Relaxed structures: Hf2NiSi2

Films of Hf2NiSi2 with (100) faces were cut to different thicknesses. Each has the bulk's composition, and bare surfaces. Indices refer to the conventional cell of the ordered crystal (P4/mbm). The in-plane lattice was held at the bulk's, and all atoms relaxed.

The (100) surface of Hf2NiSi2 (P4/mbm), 6.1 Å film, relaxed in r2SCAN:
10
Lattice="6.1777 0 0 0 4.0648 0 0 0 18.1843" pbc="T T F"
Si 3.894 2.032 6.486
Hf 1.695 0 6.69
Ni 0.094 2.032 7.727
Si 2.341 2.032 8.339
Hf 4.331 0 8.382
Hf 1.242 0 9.803
Si 5.43 2.032 9.845
Ni 3.183 2.032 10.457
Hf 4.783 0 11.495
Si 0.805 2.032 11.698

The (100) surface of Hf2NiSi2 (P4/mbm), 6.1 Å film, relaxed in PBEsol:
10
Lattice="6.1476 0 0 0 4.0536 0 0 0 18.1843" pbc="T T F"
Si 3.902 2.027 6.507
Hf 1.677 0 6.707
Ni 0.084 2.027 7.717
Si 2.33 2.027 8.347
Hf 4.302 0 8.386
Hf 1.228 0 9.798
Si 5.403 2.027 9.837
Ni 3.157 2.027 10.467
Hf 4.751 0 11.477
Si 0.828 2.027 11.677

The (100) surface of Hf2NiSi2 (P4/mbm), 9.2 Å film, relaxed in r2SCAN:
15
Lattice="6.1777 0 0 0 4.0648 0 0 0 21.2578" pbc="T T F"
Si 3.869 2.032 6.471
Hf 1.693 0 6.658
Ni 0.07 2.032 7.692
Hf 4.297 0 8.346
Si 2.343 2.032 8.342
Hf 1.16 0 9.631
Si 5.34 2.032 9.79
Ni 3.089 2.032 10.629
Si 0.838 2.032 11.468
Hf 5.018 0 11.627
Hf 1.881 0 12.912
Si 3.834 2.032 12.916
Ni 6.107 2.032 13.566
Hf 4.484 0 14.6
Si 2.308 2.032 14.786

The (100) surface of Hf2NiSi2 (P4/mbm), 9.2 Å film, relaxed in PBEsol:
15
Lattice="6.1476 0 0 0 4.0536 0 0 0 21.2578" pbc="T T F"
Si 3.872 2.027 6.497
Hf 1.671 0 6.683
Ni 0.061 2.027 7.695
Hf 4.265 0 8.363
Si 2.332 2.027 8.358
Hf 1.151 0 9.639
Si 5.308 2.027 9.791
Ni 3.074 2.027 10.629
Si 0.84 2.027 11.467
Hf 4.997 0 11.619
Hf 1.882 0 12.895
Si 3.815 2.027 12.899
Ni 6.086 2.027 13.563
Hf 4.477 0 14.575
Si 2.275 2.027 14.761

The (100) surface of Hf2NiSi2 (P4/mbm), 12.3 Å film, relaxed in r2SCAN:
20
Lattice="6.1777 0 0 0 4.0648 0 0 0 24.3315" pbc="T T F"
Si 3.892 2.032 6.468
Hf 1.711 0 6.623
Ni 0.067 2.032 7.677
Si 2.33 2.032 8.31
Hf 4.27 0 8.373
Hf 1.157 0 9.603
Si 5.353 2.032 9.787
Ni 3.093 2.032 10.576
Si 0.834 2.032 11.473
Hf 5.092 0 11.637
Hf 2.003 0 12.694
Si 3.923 2.032 12.858
Ni 0.004 2.032 13.756
Si 2.264 2.032 14.545
Hf 4.245 0 14.728
Hf 1.181 0 15.958
Si 5.419 2.032 16.022
Ni 3.156 2.032 16.654
Hf 4.8 0 17.708
Si 0.803 2.032 17.864

The (100) surface of Hf2NiSi2 (P4/mbm), 12.3 Å film, relaxed in PBEsol:
20
Lattice="6.1476 0 0 0 4.0536 0 0 0 24.3315" pbc="T T F"
Si 3.897 2.027 6.501
Hf 1.689 0 6.657
Ni 0.06 2.027 7.689
Si 2.322 2.027 8.336
Hf 4.241 0 8.397
Hf 1.149 0 9.618
Si 5.32 2.027 9.795
Ni 3.079 2.027 10.591
Si 0.836 2.027 11.481
Hf 5.073 0 11.638
Hf 1.999 0 12.693
Si 3.909 2.027 12.851
Ni 0.005 2.027 13.74
Si 2.246 2.027 14.536
Hf 4.223 0 14.713
Hf 1.167 0 15.935
Si 5.395 2.027 15.995
Ni 3.134 2.027 16.642
Hf 4.763 0 17.674
Si 0.823 2.027 17.83
